Crystal record: KVS2 (R3m)

KVS2 was built from KTiSe2 (R3m; itself made from KTiS2 by substitution) by replacing Ti by V, then replacing Se by S.

Method
GPAW relaxed the cell in PBEsol, with GPAW's PBE PAW data sets, plane waves to 500 eV, Gaussian smearing of 0.1 eV. That geometry also served for r2SCAN (VASP). A copy was also relaxed with the machine-learned potential SevenNet-0.

Computing times, on virtual CPUs of a shared server
Method | k-points | One run
PBEsol (GPAW) | 11×11×11 | 1.8 min on 8 CPUs
r2SCAN (VASP) | 11×11×11 | not given
SevenNet-0 | n/a | under 1 s on 1 CPU
One run is the wall time to compute the 4-atom cell from scratch, at fixed geometry with those k-points, plus any analysis of its bands, orbitals and charges, which differs between methods.

A machine-learned potential finds that this structure, once disturbed, distorts and gains at least 7 meV per atom. The formation energy's elemental references include the S8 molecule. Bulk KVS2 was computed with parallel spins. At its relaxed geometry under PBEsol, one antiparallel start ends within 15 meV per magnetic atom, so the true order is left open.

Structure
data_KVS2
_symmetry_space_group_name_H-M 'R3m'
_symmetry_Int_Tables_number 160
_cell_length_a 3.594
_cell_length_b 3.594
_cell_length_c 21.331
_cell_angle_alpha 90
_cell_angle_beta 90
_cell_angle_gamma 120
loop_
_atom_site_label
_atom_site_fract_x
_atom_site_fract_y
_atom_site_fract_z
K1 0 0 0.1821
V1 0 0 0.013
S1 0 0 0.6196
S2 0 0 0.4073

Properties
Property | Method and value
Band gap (eV) | PBEsol gives 0.00, r2SCAN gives 0.12
Formation energy (eV/atom) | PBEsol gives −1.051, SevenNet-0 gives −1.013
Spin moment per atom (μB) | PBEsol gives 0.50, r2SCAN gives 0.50
Volume per atom (Å³) | PBEsol gives 19.89, SevenNet-0 gives 20.84

It has no band gap in PBEsol, and the states at the Fermi level are mainly V d.

Stability
At 0 K, SevenNet-0 finds it unstable, with imaginary vibration in a supercell of 16 atoms (down to 70i cm⁻¹).